Cubic AuZnGe from first principles

The starting structure is a calculated one from the Alexandria database (agm002246524).

Method
Structure relaxed by r2SCAN in a DFT program. Relaxed separately: the hybrid HSE06.

Computing times, on virtual CPUs of a shared AMD EPYC server
Method | k-points | One run
r2SCAN | 11×11×11 | 24 s on 1 CPU
r2SCAN+SOC | 11×11×11 | 46 s on 1 CPU
HSE06 | 9×9×9 | 41 s on 4 CPUs
One run is the wall time to compute the 3-atom cell from scratch, at fixed geometry with those k-points, plus any analysis of its bands, orbitals and charges, which differs between methods.

The plasma energy is the unscreened one, from the bands' slopes on the Fermi surface, which was sampled on a fine grid of its own, and not on the k-mesh. It is not the plasmon's energy, which is shifted by transitions between bands. Among metals that have been measured, Drude fits to optical data mostly come within 10% of such values for simple and noble metals. They are up to about 40% lower for transition metals and their compounds, and lower still for strongly correlated ones. Spin-orbit coupling can matter with Au: in tests on metals with 5d elements, it lowered the plasma energy by 5% typically and 17% at most. The resistivity is only the part that phonons cause in a perfect, ordered crystal, by the Boltzmann equation with harmonic phonons and no thermal expansion. In tests, half of 74 compounds measured 1.1 to 2 times r2SCAN's value, or 1.2 to 2.1 times PBEsol's, in part from their defects. A quarter measured more, carbides often several times as much, and a few about a third less than was computed. Spin-orbit coupling is left out, and can matter with Au: in tests with Ta, W, Re, Ir and Pt, leaving it out put the resistivity 4 to 36% low. HSE06 tends to make a metal's bands too wide and its moments too large, so a GGA is often nearer to measurement.

Structure
The crystal is cubic (F-43m). Its primitive cell in fractional coordinates:
a, b, c = 4.297, 4.297, 4.297 Å; α, β, γ = 60°, 60°, 60°
Zn 0.75 0.75 0.75
Ge 0.25 0.25 0.25
Au 0 0 0

Properties
Method | Formation energy (eV/atom) | Volume per atom (Å³) | Resistivity from phonons at 300 K (mean over directions), in μΩ cm | Drude plasma energy (mean over directions), in eV
r2SCAN | −0.056 | 18.70 | 14.1 | 7.06
HSE06 | −0.060 | 18.93 | n/a | n/a

It has no band gap in r2SCAN, and the states at the Fermi level are mainly Ge p. It has none in HSE06 either.

Stability
At 0 K, r2SCAN finds no imaginary vibration in a supercell of 192 atoms.